Relaxed structures: TiWO5

Biaxial strain was applied to TiWO5 in the (100) plane. Positive strain is tensile. Indices refer to the conventional cell of the ordered crystal (Pmn21). The atoms and the rest of the lattice relaxed, so that the only stress is the imposed one.

TiWO5 (Pmn21), -1.5% biaxial strain in the (100) plane, relaxed in PBE (VASP):
{"group": "Pmn2_1", "cell": {"a": 3.846, "b": 3.86, "c": 12.502}, "sites": [["O", "2a", 0, 0.014, 0.6727], ["O", "2a", 0, 0.4754, 0.1532], ["O", "2a", 0, 0.4987, 0.8516], ["O", "2a", 0, 0.9874, 0.0075], ["O", "2a", 0, 0.9988, 0.3098], ["Ti", "2a", 0, 0.9405, 0.8535], ["W", "2a", 0, 0.9368, 0.1518]]}

TiWO5 (Pmn21), -0.75% biaxial strain in the (100) plane, relaxed in PBE (VASP):
{"group": "Pmn2_1", "cell": {"a": 3.83, "b": 3.889, "c": 12.597}, "sites": [["O", "2a", 0, 0.0132, 0.673], ["O", "2a", 0, 0.4764, 0.1525], ["O", "2a", 0, 0.5011, 0.8528], ["O", "2a", 0, 0.9867, 0.0079], ["O", "2a", 0, 0.9985, 0.3086], ["Ti", "2a", 0, 0.9387, 0.8539], ["W", "2a", 0, 0.9336, 0.1512]]}

TiWO5 (Pmn21), +0.75% biaxial strain in the (100) plane, relaxed in PBE (VASP):
{"group": "Pmn2_1", "cell": {"a": 3.797, "b": 3.948, "c": 12.788}, "sites": [["O", "2a", 0, 0.0103, 0.6734], ["O", "2a", 0, 0.4799, 0.1515], ["O", "2a", 0, 0.5064, 0.855], ["O", "2a", 0, 0.9858, 0.0088], ["O", "2a", 0, 0.9983, 0.3066], ["Ti", "2a", 0, 0.9358, 0.8548], ["W", "2a", 0, 0.9288, 0.1499]]}

TiWO5 (Pmn21), +1.5% biaxial strain in the (100) plane, relaxed in PBE (VASP):
{"group": "Pmn2_1", "cell": {"a": 3.782, "b": 3.977, "c": 12.883}, "sites": [["O", "2a", 0, 0.0084, 0.6735], ["O", "2a", 0, 0.4822, 0.151], ["O", "2a", 0, 0.5091, 0.856], ["O", "2a", 0, 0.9855, 0.0092], ["O", "2a", 0, 0.9982, 0.3057], ["Ti", "2a", 0, 0.9346, 0.8553], ["W", "2a", 0, 0.927, 0.1493]]}

TiWO5 (Pmn21), +1.5% biaxial strain in the (100) plane, other dimensions held, relaxed in PBE (VASP):
{"group": "Pmn2_1", "cell": {"a": 3.814, "b": 3.977, "c": 12.883}, "sites": [["O", "2a", 0, 0.0107, 0.6733], ["O", "2a", 0, 0.4831, 0.1514], ["O", "2a", 0, 0.5107, 0.8555], ["O", "2a", 0, 0.9862, 0.0094], ["O", "2a", 0, 0.9986, 0.3058], ["Ti", "2a", 0, 0.9359, 0.8549], ["W", "2a", 0, 0.9284, 0.1497]]}
